Relaxed structures: TaNbS2Se2

Biaxial strain was applied to a sheet of TaNbS2Se2 in its plane. Positive strain is tensile. Only the atoms relaxed in the strained cells.

A sheet of TaNbS2Se2, relaxed in LDA (VASP):
6
Lattice="5.8052 0 0 0 3.3508 0 0 0 16.4312" pbc="T T F"
Se 3.877 0 6.514
S 0.958 1.675 6.722
Ta 0 0 8.216
Nb 2.903 1.675 8.216
S 4.847 1.675 9.709
Se 1.928 0 9.917

A sheet of TaNbS2Se2, -0.8% biaxial strain in its plane, relaxed in LDA (VASP):
6
Lattice="5.7589 0 0 0 3.3243 0 0 0 16.4312" pbc="T T F"
Se 3.846 0 6.502
S 0.95 1.662 6.71
Ta 0 0 8.216
Nb 2.879 1.662 8.216
S 4.809 1.662 9.721
Se 1.913 0 9.929

A sheet of TaNbS2Se2, +0.8% biaxial strain in its plane, relaxed in LDA (VASP):
6
Lattice="5.8517 0 0 0 3.3779 0 0 0 16.4312" pbc="T T F"
Se 3.908 0 6.526
S 0.965 1.689 6.735
Ta 0 0 8.216
Nb 2.926 1.689 8.216
S 4.886 1.689 9.697
Se 1.944 0 9.905

A sheet of TaNbS2Se2, +1.6% biaxial strain in its plane, relaxed in LDA (VASP):
6
Lattice="5.8982 0 0 0 3.4047 0 0 0 16.4312" pbc="T T F"
Se 3.939 0 6.539
S 0.973 1.702 6.747
Ta 0 0 8.216
Nb 2.949 1.702 8.216
S 4.925 1.702 9.685
Se 1.959 0 9.892
